Relaxed structures: HfCoAs

Films of HfCoAs were cut with (001), (010) or (100) faces. Each has the bulk's composition, and bare surfaces. The in-plane lattice was held at the bulk's, and all atoms relaxed.

The (001) surface of HfCoAs (Pnma), 10.7 Å film, relaxed in r2SCAN:
18
Lattice="6.4296 0 0 0 3.7958 0 0 0 22.8381" pbc="T T F"
Hf 0.105 0.949 6.626
As 4.442 2.847 6.773
Co 2.056 2.847 7.39
Co 4.263 0.949 8.273
As 1.773 0.949 8.697
Hf 6.229 2.847 9.098
Hf 3.109 2.847 10.09
As 4.948 0.949 10.598
Co 0.878 0.949 10.952
Co 5.552 2.847 11.886
As 1.482 2.847 12.24
Hf 3.32 0.949 12.749
Hf 0.201 0.949 13.74
As 4.657 2.847 14.141
Co 2.167 2.847 14.565
Co 4.373 0.949 15.448
As 1.987 0.949 16.065
Hf 6.325 2.847 16.212

The (001) surface of HfCoAs (Pnma), 10.7 Å film, relaxed in PBEsol:
18
Lattice="6.3876 0 0 0 3.7769 0 0 0 22.8381" pbc="T T F"
Hf 0.126 0.944 6.648
As 4.436 2.833 6.809
Co 2.086 2.833 7.432
Co 4.194 0.944 8.282
As 1.768 0.944 8.718
Hf 6.198 2.833 9.102
Hf 3.091 2.833 10.106
As 4.923 0.944 10.588
Co 0.883 0.944 10.96
Co 5.504 2.833 11.878
As 1.465 2.833 12.25
Hf 3.297 0.944 12.733
Hf 0.189 0.944 13.736
As 4.62 2.833 14.12
Co 2.193 2.833 14.556
Co 4.302 0.944 15.407
As 1.952 0.944 16.029
Hf 6.261 2.833 16.19

The (010) surface of HfCoAs (Pnma), 9.4 Å film, relaxed in r2SCAN:
30
Lattice="7.1957 0 0 0 6.4296 0 0 0 20.5539" pbc="T T F"
As 4.458 1.449 6.249
As 6.336 4.663 6.249
Co 6.812 2.32 6.63
Hf 2.256 3.022 6.64
Co 3.982 5.534 6.63
Hf 1.341 6.237 6.64
Hf 5.803 0.101 8.263
Co 3.094 0.985 8.318
Hf 4.99 3.316 8.263
Co 0.504 4.2 8.318
As 0.772 1.733 8.448
As 2.825 4.947 8.448
As 4.457 1.509 10.277
Co 6.723 2.376 10.277
Hf 2.277 3.082 10.277
As 6.337 4.724 10.277
Co 4.07 5.591 10.277
Hf 1.321 6.297 10.277
As 0.772 1.733 12.106
As 2.825 4.947 12.106
Co 3.094 0.985 12.236
Co 0.504 4.2 12.236
Hf 5.803 0.101 12.291
Hf 4.99 3.316 12.291
Co 6.812 2.32 13.924
Hf 2.256 3.022 13.914
Co 3.982 5.534 13.924
Hf 1.341 6.237 13.914
As 4.458 1.449 14.305
As 6.336 4.663 14.305

The (010) surface of HfCoAs (Pnma), 9.4 Å film, relaxed in PBEsol:
30
Lattice="7.165 0 0 0 6.3876 0 0 0 20.5539" pbc="T T F"
As 4.468 1.44 6.264
As 6.279 4.634 6.264
Co 6.771 2.318 6.645
Co 3.977 5.512 6.645
Hf 2.266 2.997 6.652
Hf 1.317 6.191 6.652
Hf 5.787 0.098 8.293
Co 3.093 0.981 8.328
Hf 4.96 3.292 8.293
Co 0.489 4.175 8.328
As 0.781 1.726 8.45
As 2.802 4.92 8.45
As 4.43 1.487 10.277
Co 6.694 2.342 10.277
Hf 2.267 3.066 10.277
As 6.318 4.681 10.277
Co 4.053 5.535 10.277
Hf 1.315 6.26 10.277
As 0.781 1.726 12.104
As 2.802 4.92 12.104
Co 3.093 0.981 12.226
Co 0.489 4.175 12.226
Hf 5.787 0.098 12.261
Hf 4.96 3.292 12.261
Co 6.771 2.318 13.909
Hf 2.266 2.997 13.902
Co 3.977 5.512 13.909
Hf 1.317 6.191 13.902
As 4.468 1.44 14.289
As 6.279 4.634 14.289

The (100) surface of HfCoAs (Pnma), 9.6 Å film, relaxed in r2SCAN:
18
Lattice="3.7958 0 0 0 7.1957 0 0 0 22.3403" pbc="T T F"
As 0.949 0.504 6.491
Co 2.847 6.768 7.352
Hf 2.847 2.152 7.727
Hf 0.949 5.084 7.947
Co 0.949 0.514 8.924
As 2.847 6.276 9.542
As 0.949 2.85 9.587
Co 2.847 4.026 10.296
Hf 2.847 1.376 10.971
Hf 0.949 5.819 11.37
Co 0.949 3.17 12.044
As 0.949 0.919 12.799
As 2.847 4.346 12.754
Co 2.847 6.682 13.417
Hf 2.847 2.111 14.393
Hf 0.949 5.043 14.613
Co 0.949 0.428 14.989
As 2.847 6.691 15.85

The (100) surface of HfCoAs (Pnma), 9.6 Å film, relaxed in PBEsol:
18
Lattice="3.7769 0 0 0 7.165 0 0 0 22.3403" pbc="T T F"
As 0.944 0.515 6.519
Co 2.833 6.739 7.363
Hf 2.833 2.159 7.762
Hf 0.944 5.042 7.97
Co 0.944 0.502 8.946
As 2.833 6.254 9.546
As 0.944 2.828 9.606
Co 2.833 4.013 10.295
Hf 2.833 1.366 10.978
Hf 0.944 5.799 11.363
Co 0.944 3.152 12.045
As 2.833 4.337 12.734
As 0.944 0.911 12.794
Co 2.833 6.663 13.394
Hf 2.833 2.123 14.37
Hf 0.944 5.006 14.578
Co 0.944 0.426 14.978
As 2.833 6.65 15.821
